Relaxed structures: HfN

Superlattices of HfN and TiN were built with (001) interfaces. Each has n planes of Hf and then n of Ti, and n was varied. Each stands free: its atoms and lattice relaxed, so the two kinds of layer share one in-plane lattice. The two pure crystals are given unstrained, in the same structure.

HfTiN2 (P4/nmm), 2 + 2 superlattice, relaxed in PBEsol:
{"group": "P4/nmm", "origin": 2, "cell": {"a": 3.102, "c": 8.732}, "sites": [["Hf", "2c", 0.25, 0.25, 0.8634], ["N", "2c", 0.25, 0.25, 0.1286], ["N", "2c", 0.25, 0.25, 0.6193], ["Ti", "2c", 0.25, 0.25, 0.3867]]}
